Computed properties of Ti5SnC6 (C2/m)

This crystal was built from Ti5SnN6 (C2/m; itself made from TiN by substitution) by replacing N by C.

Method
PBE: plane-wave DFT, gave the structure
SevenNet-0: machine-learned potential, relaxed for itself
r2SCAN: meta-GGA DFT, relaxed for itself

Computing times, on virtual CPUs of a shared Intel Xeon (Granite Rapids) server
Method | k-points | One run
PBE | 10×6×10 | 2.6 min on 1 CPU
r2SCAN | 10×6×10 | 2.3 min on 2 CPUs
SevenNet-0 | n/a | under 1 s on 1 CPU
One run is the wall time to compute the 12-atom cell from scratch, at fixed geometry with those k-points, plus any analysis of its bands, orbitals and charges, which differs between methods.

The density of states is a broadened average over interpolated bands, and can be 20% or more from the value at the Fermi level itself. The formation energy's elemental references include diamond-cubic C.

Structure
The crystal is monoclinic (C2/m). Its primitive cell in extended XYZ format, in Å:
12
Lattice="0.5896 -3.0661 0 1.828 0.3516 5.0727 -8.2762 -0.0017 0.0264" pbc="T T T"
C -2.629 -0.505 3.838
C -4.925 -2.537 3.759
C 0.267 -1.538 3.757
C -3.23 -2.211 1.262
C -6.125 -1.178 1.342
C -0.934 -0.18 1.34
Ti -0.869 -0.167 5.069
Ti -4.99 -2.549 0.03
Ti -1.477 -1.874 2.555
Ti -4.382 -0.843 2.544
Ti 0.914 0.176 2.536
Sn 0.295 -1.533 0

Properties
Method | Formation energy (eV/atom) | Volume per atom (Å³) | Bulk modulus (GPa) | Density of states within 0.4 eV of E_F (states/eV per atom)
PBE | −0.387 | 10.74 | n/a | 0.21
SevenNet-0 | −0.526 | 10.77 | 235 | n/a
r2SCAN | −0.521 | 10.67 | n/a | 0.18

It has no band gap in PBE, and the states at the Fermi level are mainly Ti d and C p. The tight-binding model GFN1-xTB disagrees on the volume per atom, giving 9.53 Å³.

Stability
At 0 K, SevenNet-0 finds no imaginary vibration in a supercell of 48 atoms.